Relaxed structures: GeSb2S4

A uniaxial stress strained a sheet of GeSb2S4 in its plane, at right angles to a shortest lattice vector. Positive strain is tensile. The atoms and the rest of the lattice relaxed, so that the only stress is the imposed one.

A sheet of GeSb2S4, -2.4% uniaxial strain in its plane, at right angles to a shortest lattice vector, relaxed in rev-vdW-DF2 (VASP):
7
Lattice="0 3.8726 0 -3.2464 -1.9363 0 0 0 22.7949" pbc="T T F"
S -0.086 0 6.282
Ge -1.167 1.936 7.474
S -2.189 0 9.708
Sb -0.005 0 11.234
S -1.049 1.936 13.086
Sb -2.087 0 14.946
S -3.156 1.936 16.434

A sheet of GeSb2S4, -1.2% uniaxial strain in its plane, at right angles to a shortest lattice vector, relaxed in rev-vdW-DF2 (VASP):
7
Lattice="0 3.8543 0 -3.2864 -1.9271 0 0 0 22.7949" pbc="T T F"
S -0.037 0 6.302
Ge -1.133 1.927 7.487
S -2.203 0 9.713
Sb -0.003 0 11.233
S -1.081 1.927 13.079
Sb -2.157 0 14.934
S -3.246 1.927 16.415

A sheet of GeSb2S4, +1.2% uniaxial strain in its plane, at right angles to a shortest lattice vector, relaxed in rev-vdW-DF2 (VASP):
7
Lattice="0 3.8273 0 -3.3662 -1.9136 0 0 0 22.7949" pbc="T T F"
S -3.331 1.914 6.353
Ge -1.085 1.914 7.522
S -2.232 0 9.726
Sb -3.363 1.914 11.229
S -1.136 1.914 13.061
Sb -2.279 0 14.903
S -0.039 0 16.368

A sheet of GeSb2S4, +2.4% uniaxial strain in its plane, at right angles to a shortest lattice vector, relaxed in rev-vdW-DF2 (VASP):
7
Lattice="0 3.8154 0 -3.4061 -1.9077 0 0 0 22.7949" pbc="T T F"
S -3.336 1.908 6.379
Ge -1.057 1.908 7.541
S -2.249 0 9.737
Sb -3.399 1.908 11.23
S -1.163 1.908 13.049
Sb -2.344 0 14.886
S -0.077 0 16.341

A sheet of GeSb2S4, +2.4% uniaxial strain in its plane, at right angles to a shortest lattice vector, other dimensions held, relaxed in rev-vdW-DF2 (VASP):
7
Lattice="0 3.8409 0 -3.4061 -1.9204 0 0 0 22.7949" pbc="T T F"
S -3.354 1.92 6.398
Ge -1.077 1.92 7.553
S -2.254 0 9.743
Sb -3.399 1.92 11.23
S -1.156 1.92 13.042
Sb -2.326 0 14.874
S -0.059 0 16.322
